Relaxed structures: BiSb3Se3Te3

In BiSb3Se3Te3, one Se atom in 9 (next to 3 Sb) was replaced by P or As. All runs used one cell of 30 atoms, in which the atoms and the lattice relaxed.

BiSb3Se3Te3 (Cm), relaxed in PBE+D3(BJ) (VASP):
{"group": "Cm", "cell": {"a": 7.232, "b": 4.178, "c": 19.569, "beta": 97.13}, "sites": [["Bi", "2a", 0.298, 0.5, 0.3949], ["Sb", "2a", 0.1944, 0, 0.5844], ["Sb", "2a", 0.2053, 0.5, 0.1142], ["Sb", "2a", 0.3025, 0, 0.9072], ["Se", "2a", 0.1044, 0, 0.3149], ["Se", "2a", 0.3973, 0, 0.1894], ["Se", "2a", 0.4976, 0, 0.4931], ["Te", "2a", 0.0037, 0, 0.0106], ["Te", "2a", 0.105, 0.5, 0.8162], ["Te", "2a", 0.3918, 0.5, 0.6751]]}

P substituting for Se (next to 3 Sb) in BiSb3Se3Te3 (Cm), 1 in 9, relaxed in PBE+D3(BJ) (VASP):
30
Lattice="-6.1754 -3.5654 0.0034 6.2133 -3.631 -0.0017 2.0507 1.184 19.4394" pbc="T T T"
Te -2.072 -3.583 0.209
Te 2.094 -3.603 0.21
Te -0.01 -0.025 0.207
Sb 1.98 -5.93 2.338
Sb 0.022 -2.538 2.338
Sb 4.256 -2.355 2.341
Se 4.158 -4.815 3.743
Se 2.076 -1.209 3.743
P 0.032 -4.794 3.751
Se -2.046 -3.6 6.038
Se 2.057 -3.625 6.032
Se 6.202 -3.624 6.034
Bi -4.12 -2.382 7.617
Bi 0.007 -2.399 7.616
Bi 4.131 -2.427 7.611
Se 0.032 -4.794 9.531
Se 4.16 -4.815 9.536
Se 2.077 -1.208 9.536
Sb -2.031 -3.58 11.336
Sb 2.096 -3.602 11.342
Sb 6.227 -3.622 11.333
Te -4.092 -2.366 13.114
Te 0.035 -2.382 13.112
Te 4.17 -2.405 13.113
Te 0.007 -4.808 15.876
Te 4.099 -4.828 15.876
Te 2.036 -1.254 15.876
Sb -2.069 -3.595 17.637
Sb -0.018 -0.017 17.635
Sb 2.058 -3.624 17.774

As substituting for Se (next to 3 Sb) in BiSb3Se3Te3 (Cm), 1 in 9, relaxed in PBE+D3(BJ) (VASP):
30
Lattice="-6.1871 -3.5721 0.0087 6.2293 -3.6452 -0.0043 2.0425 1.1793 19.4187" pbc="T T T"
Te -2.056 -3.6 0.188
Te 2.096 -3.618 0.194
Te -0.007 -0.005 0.184
Sb 2.027 -5.97 2.3
Sb 0.024 -2.502 2.3
Sb 4.217 -2.393 2.31
Se -2.057 -1.187 3.718
Se 2.083 -1.212 3.714
As 0.039 -4.806 3.851
Se 2.046 -3.647 6.043
Se 6.208 -3.645 6.049
Se -2.059 -3.616 6.057
Bi -4.138 -2.392 7.638
Bi -0.001 -2.412 7.633
Bi 4.135 -2.44 7.623
Se 0.026 -4.813 9.532
Se -2.066 -1.193 9.541
Se 2.073 -1.218 9.537
Sb -2.044 -3.592 11.343
Sb 2.093 -3.619 11.344
Sb 0.005 0.001 11.338
Te -4.108 -2.374 13.113
Te 0.029 -2.395 13.109
Te 4.175 -2.418 13.11
Te 4.112 -4.85 15.837
Te -0.002 -4.829 15.847
Te 2.037 -1.255 15.837
Sb -2.081 -3.602 17.608
Sb -0.021 -0.026 17.604
Sb 2.06 -3.638 17.719
